Orthorhombic Ti4GeN2 from first principles

The starting structure is a calculated one from the Alexandria database (agm006074775).

How was it computed?
We optimised the atoms and lattice with plane-wave r2SCAN in VASP, keeping the symmetry. For comparison we relaxed it with PBEsol (VASP) and the machine-learned potential PET-OMat-S.

Computing times, on virtual CPUs of a shared Intel Xeon server
Method | k-points | One run
r2SCAN (VASP) | 10×10×3 | not given
r2SCAN (GPAW) | 10×10×3 | 26 min on 8 CPUs
PBEsol (VASP) | 10×10×3 | not given
mBEEF (VASP) | 10×10×3 | not given
PET-OMat-S | n/a | under 1 s on 1 CPU
One run is the wall time to compute the 14-atom cell from scratch, at fixed geometry with those k-points, plus any analysis of its bands, orbitals and charges, which differs between methods.

The density of states is a broadened average over interpolated bands, and can be 20% or more from the value at the Fermi level itself.

What does the calculation predict?
Method | Formation energy (eV/atom) | Volume per atom (Å³) | Bulk modulus (GPa) | Density of states within 0.4 eV of E_F (states/eV per atom)
r2SCAN | −1.438 | 12.36 | n/a | 0.48
PBEsol | −1.447 | 12.06 | n/a | 0.49
PET-OMat-S | −1.319 | 12.49 | 186 | n/a

It has no band gap in r2SCAN, and the states at the Fermi level are mainly Ti d. The tight-binding model GFN1-xTB has no result, as it relaxes the parent to another structure.

What is known of its stability?
At 0 K, PET-OMat-S finds no imaginary vibration in a supercell of 56 atoms.

Where are the atoms?
data_Ti4GeN2
_symmetry_space_group_name_H-M 'Cmcm'
_symmetry_Int_Tables_number 63
_cell_length_a 3.189
_cell_length_b 10.204
_cell_length_c 10.631
_cell_angle_alpha 90
_cell_angle_beta 90
_cell_angle_gamma 90
loop_
_atom_site_label
_atom_site_fract_x
_atom_site_fract_y
_atom_site_fract_z
N1 0 0.6342 0.0613
Ti1 0 0 0
Ti2 0 0.5833 0.25
Ti3 0 0.2599 0.1044
Ge1 0 0.1088 0.75